Crystal record: V2TaAsS6 (Cm)

This crystal was built from V2PAsS6 (Cm; itself made from VPS3 by substitution) by replacing P by Ta.

Method
PBE+D3(BJ): plane-wave DFT (VASP), gave the structure
HSE06: hybrid DFT (VASP), at the PBE+D3(BJ) geometry

Computing times, on virtual CPUs of a shared server
Method | k-points | One run
PBE+D3(BJ) (VASP) | 7×7×5 | not given
r2SCAN (GPAW) | 7×7×5 | 5.5 min on 8 CPUs
HSE06 (VASP) | 4×4×3 | not given
One run is the wall time to compute the 10-atom cell from scratch, at fixed geometry with those k-points, plus any analysis of its bands, orbitals and charges, which differs between methods.

An atom moved by 0.9 Å as the cell relaxed, so its bonds may not be those that it was built with. The cell's proportions changed by 40% as it relaxed. The HSE06 k-mesh misses a band edge, which was reached by a step of 0.10 eV along the PBE+D3(BJ) bands. The formation energy's elemental references include the S8 molecule.

Structure
{"space_group": "Cm (No. 8)", "abc_angstrom": [5.6, 9.871, 6.962], "angles": [90, 104.59, 90], "sites": [["Ta", "2a", 0.0469, 0, 0.0489], ["S", "2a", 0.5972, 0, 0.8327], ["S", "2a", 0.4459, 0, 0.2543], ["S", "4b", 0.118, 0.1795, 0.8128], ["S", "4b", 0.4102, 0.3334, 0.2661], ["V", "4b", 0.0048, 0.307, 0.0434], ["As", "2a", 0.844, 0, 0.6193]]}

Ta has 1 As at 2.92 and 6 S at 2.33 to 2.59 Å; V has 6 S at 2.24 to 2.54 Å.

Properties
Property | PBE+D3(BJ) | HSE06
Band gap (eV) | 0.02 | 0.41
Formation energy (eV/atom) | −0.798 | n/a
Volume per atom (Å³) | 18.62 | n/a